Relaxed structures: Hf3TiAs4

Films of Hf3TiAs4 with (11-20) faces were cut to different thicknesses. Each has the bulk's composition, and bare surfaces. The in-plane lattice was held at the bulk's, and all atoms relaxed.

The (11-20) surface of Hf3TiAs4 (P3m1), 3.7 Å film, relaxed in PBEsol:
16
Lattice="12.4805 0 0 0 6.4379 0 0 0 14.8587" pbc="T T F"
As 1.71 2.08 6.114
As 4.882 5.3 6.114
As 8.085 2.211 6.186
As 10.987 5.43 6.186
Hf 3.296 0.472 7.429
Hf 6.47 0.537 7.355
Ti 9.536 0.6 7.429
Hf 3.296 3.691 7.429
Hf 0.121 3.756 7.355
Ti 9.536 3.819 7.429
Hf 0.121 0.537 7.503
Hf 6.47 3.756 7.503
As 4.882 2.081 8.744
As 10.987 2.211 8.673
As 1.71 5.299 8.744
As 8.085 5.43 8.673

The (11-20) surface of Hf3TiAs4 (P3m1), 3.7 Å film, relaxed in r2SCAN (doubtful):
16
Lattice="12.5273 0 0 0 6.5114 0 0 0 14.8587" pbc="T T F"
As 1.715 2.17 6.125
As 4.901 5.426 6.125
As 8.111 2.171 6.182
As 11.032 5.427 6.182
Hf 0.117 0.543 7.43
Hf 3.308 0.542 7.429
Hf 6.499 0.543 7.429
Ti 9.572 0.543 7.429
Hf 0.117 3.798 7.429
Hf 3.308 3.798 7.429
Hf 6.499 3.798 7.43
Ti 9.572 3.799 7.429
As 4.901 2.17 8.734
As 11.032 2.171 8.677
As 1.715 5.426 8.734
As 8.111 5.427 8.677

The (11-20) surface of Hf3TiAs4 (P3m1), 5.6 Å film, relaxed in PBEsol:
24
Lattice="12.4805 0 0 0 6.4379 0 0 0 16.7174" pbc="T T F"
As 4.877 5.348 6.262
As 11.018 5.411 6.317
As 1.703 1.287 6.416
As 8.082 2.949 6.485
Hf 0.055 3.336 6.702
Hf 3.342 3.316 6.745
Hf 6.393 0.954 6.759
Ti 9.632 0.974 6.856
Hf 0.065 0.147 8.359
Hf 3.351 0.094 8.359
As 4.862 2.146 8.359
As 11.03 2.22 8.359
Hf 6.422 4.165 8.359
Ti 9.582 4.186 8.359
As 1.682 4.466 8.359
As 8.061 6.241 8.359
Ti 9.632 0.974 9.862
Hf 6.393 0.954 9.958
Hf 0.055 3.336 10.015
Hf 3.342 3.316 9.972
As 8.082 2.949 10.233
As 1.703 1.287 10.301
As 11.018 5.411 10.401
As 4.877 5.348 10.455

The (11-20) surface of Hf3TiAs4 (P3m1), 5.6 Å film, relaxed in r2SCAN:
24
Lattice="12.5273 0 0 0 6.5114 0 0 0 16.7174" pbc="T T F"
As 4.891 5.407 6.269
As 11.072 5.483 6.324
As 1.709 1.334 6.369
As 8.104 2.939 6.435
Hf 0.075 3.406 6.681
Hf 3.337 3.379 6.738
Hf 6.407 0.944 6.781
Ti 9.669 0.969 6.9
Hf 3.349 0.118 8.359
Hf 0.088 0.176 8.359
As 4.851 2.181 8.359
As 11.115 2.269 8.359
Hf 6.472 4.16 8.359
Ti 9.598 4.194 8.359
As 1.686 4.545 8.359
As 8.075 6.26 8.359
Ti 9.669 0.969 9.817
Hf 6.407 0.944 9.937
Hf 0.075 3.406 10.037
Hf 3.337 3.379 9.98
As 1.709 1.334 10.348
As 8.104 2.939 10.283
As 4.891 5.407 10.448
As 11.072 5.483 10.394

The (11-20) surface of Hf3TiAs4 (P3m1), 7.4 Å film, relaxed in PBEsol:
32
Lattice="12.4805 0 0 0 6.4379 0 0 0 18.5761" pbc="T T F"
As 4.89 5.354 6.157
As 11.007 5.393 6.227
As 1.699 1.382 6.387
As 8.089 2.876 6.459
Hf 6.355 0.965 6.889
Hf 3.417 3.31 6.877
Hf 12.462 3.326 6.883
Ti 9.661 0.955 6.968
Hf 0.069 0.092 8.143
Hf 3.346 0.065 8.115
Hf 6.435 4.216 8.124
Ti 9.595 4.239 8.121
As 1.709 4.392 8.478
As 8.064 6.328 8.502
As 4.879 2.144 8.593
As 10.976 2.173 8.599
As 4.879 5.363 9.983
As 10.976 5.392 9.977
As 1.709 1.174 10.098
As 8.064 3.109 10.074
Hf 0.069 3.31 10.433
Hf 6.435 0.997 10.452
Ti 9.595 1.02 10.455
Hf 3.346 3.284 10.461
Ti 9.661 4.174 11.608
Hf 3.417 0.091 11.699
Hf 12.462 0.107 11.693
Hf 6.355 4.184 11.687
As 8.089 6.095 12.117
As 1.699 4.601 12.189
As 11.007 2.174 12.349
As 4.89 2.135 12.419

The (11-20) surface of Hf3TiAs4 (P3m1), 7.4 Å film, relaxed in r2SCAN:
32
Lattice="12.5273 0 0 0 6.5114 0 0 0 18.5761" pbc="T T F"
As 4.908 5.413 6.159
As 11.056 5.46 6.218
As 1.707 1.423 6.339
As 8.108 2.886 6.4
Hf 6.382 0.963 6.871
Hf 3.42 3.364 6.86
Hf 12.514 3.385 6.858
Ti 9.69 0.956 6.96
Hf 0.083 0.114 8.121
Hf 3.347 0.087 8.103
Hf 6.474 4.235 8.111
Ti 9.625 4.26 8.096
As 1.714 4.461 8.453
As 8.083 6.377 8.474
As 4.893 2.167 8.571
As 11.033 2.2 8.581
As 4.893 5.422 10.005
As 11.033 5.455 9.995
As 1.714 1.206 10.123
As 8.083 3.121 10.102
Hf 6.474 0.979 10.465
Ti 9.625 1.005 10.48
Hf 3.347 3.343 10.473
Hf 0.083 3.37 10.455
Ti 9.69 4.211 11.616
Hf 3.42 0.108 11.716
Hf 12.514 0.129 11.718
Hf 6.382 4.218 11.705
As 1.707 4.679 12.237
As 8.108 6.141 12.176
As 4.908 2.157 12.417
As 11.056 2.204 12.358

The (11-20) surface of Hf3TiAs4 (P3m1), 9.3 Å film, relaxed in PBEsol:
40
Lattice="12.4805 0 0 0 6.4379 0 0 0 20.4348" pbc="T T F"
As 4.891 5.345 6.231
As 11.018 5.396 6.275
As 1.688 1.27 6.422
As 8.069 2.967 6.471
Hf 6.463 0.927 6.805
Hf 0.073 3.337 6.785
Hf 3.31 3.324 6.779
Ti 9.58 0.942 6.862
Hf 3.358 0.072 8.217
Ti 9.61 4.202 8.177
Hf 0.03 0.068 8.282
Hf 6.431 4.226 8.252
As 4.889 2.15 8.361
As 10.993 2.166 8.39
As 1.705 4.412 8.467
As 8.101 6.314 8.506
As 1.706 1.088 10.217
Hf 6.382 1.085 10.217
Ti 9.655 1.16 10.217
Hf 3.398 3.211 10.217
As 8.085 3.235 10.217
Hf 0.007 3.262 10.217
As 4.875 5.374 10.217
As 10.902 5.378 10.217
As 8.101 6.314 11.928
As 10.993 2.166 12.045
As 1.705 4.412 11.968
As 4.889 2.15 12.073
Hf 0.03 0.068 12.153
Hf 3.358 0.072 12.217
Hf 6.431 4.226 12.183
Ti 9.61 4.202 12.257
Hf 6.463 0.927 13.63
Ti 9.58 0.942 13.573
Hf 0.073 3.337 13.649
Hf 3.31 3.324 13.656
As 1.688 1.27 14.013
As 8.069 2.967 13.964
As 4.891 5.345 14.203
As 11.018 5.396 14.16

The (11-20) surface of Hf3TiAs4 (P3m1), 9.3 Å film, relaxed in r2SCAN:
40
Lattice="12.5273 0 0 0 6.5114 0 0 0 20.4348" pbc="T T F"
As 4.911 5.41 6.211
As 11.06 5.455 6.258
As 1.699 1.32 6.351
As 8.096 2.975 6.399
Hf 6.481 0.935 6.78
Ti 9.609 0.942 6.846
Hf 0.068 3.387 6.764
Hf 3.326 3.379 6.756
Hf 0.059 0.096 8.228
Hf 3.352 0.095 8.176
Hf 6.477 4.242 8.203
Ti 9.627 4.228 8.158
As 4.901 2.175 8.347
As 11.039 2.187 8.376
As 1.713 4.474 8.436
As 8.112 6.373 8.475
As 1.717 1.117 10.217
Hf 6.405 1.086 10.217
Ti 9.683 1.149 10.217
As 8.096 3.244 10.217
Hf 0.021 3.298 10.217
Hf 3.403 3.26 10.217
As 4.894 5.431 10.217
As 10.995 5.45 10.217
As 1.713 4.474 11.999
As 8.112 6.373 11.96
As 4.901 2.175 12.088
As 11.039 2.187 12.059
Hf 0.059 0.096 12.207
Hf 6.477 4.242 12.232
Hf 3.352 0.095 12.259
Ti 9.627 4.228 12.277
Ti 9.609 0.942 13.589
Hf 6.481 0.935 13.655
Hf 0.068 3.387 13.671
Hf 3.326 3.379 13.679
As 8.096 2.975 14.035
As 1.699 1.32 14.084
As 4.911 5.41 14.223
As 11.06 5.455 14.177
